Relaxed structures: WMoO6

In WMoO6, every Mo atom was replaced by Cr, Te or Re. Each began in the structure of WMoO6, and the atoms and the lattice relaxed within its symmetry.

WTeO6 (Pmma), relaxed in rev-vdW-DF2 (VASP):
{"group": "Pmma", "cell": {"a": 3.84, "b": 3.792, "c": 13.535}, "sites": [["O", "2e", 0.25, 0, 0.233], ["O", "2e", 0.25, 0, 0.5792], ["O", "2e", 0.25, 0, 0.9292], ["O", "2f", 0.25, 0.5, 0.086], ["O", "2f", 0.25, 0.5, 0.4423], ["O", "2f", 0.25, 0.5, 0.7417], ["Te", "2f", 0.25, 0.5, 0.6092], ["W", "2e", 0.25, 0, 0.1067]]}

WReO6 (Pmma), relaxed in rev-vdW-DF2 (VASP):
{"group": "Pmma", "cell": {"a": 3.776, "b": 3.786, "c": 14.035}, "sites": [["O", "2e", 0.25, 0, 0.279], ["O", "2e", 0.25, 0, 0.5598], ["O", "2e", 0.25, 0, 0.9144], ["O", "2f", 0.25, 0.5, 0.0678], ["O", "2f", 0.25, 0.5, 0.4115], ["O", "2f", 0.25, 0.5, 0.7733], ["Re", "2e", 0.25, 0, 0.3997], ["W", "2f", 0.25, 0.5, 0.8958]]}

WReO6 (P21/m), held on the lattice of WMoO6, relaxed in rev-vdW-DF2 (VASP):
{"group": "P2_1/m", "cell": {"a": 3.84, "b": 3.738, "c": 14.205, "beta": 90.3}, "sites": [["O", "2e", 0.0003, 0.25, 0.0659], ["O", "2e", 0.0006, 0.75, 0.5897], ["O", "2e", 0.001, 0.75, 0.2251], ["O", "2e", 0.4979, 0.25, 0.2804], ["O", "2e", 0.4994, 0.75, 0.4412], ["O", "2e", 0.4996, 0.75, 0.0881], ["Re", "2e", 0.4993, 0.25, 0.3997], ["W", "2e", 0.0014, 0.25, 0.8958]]}
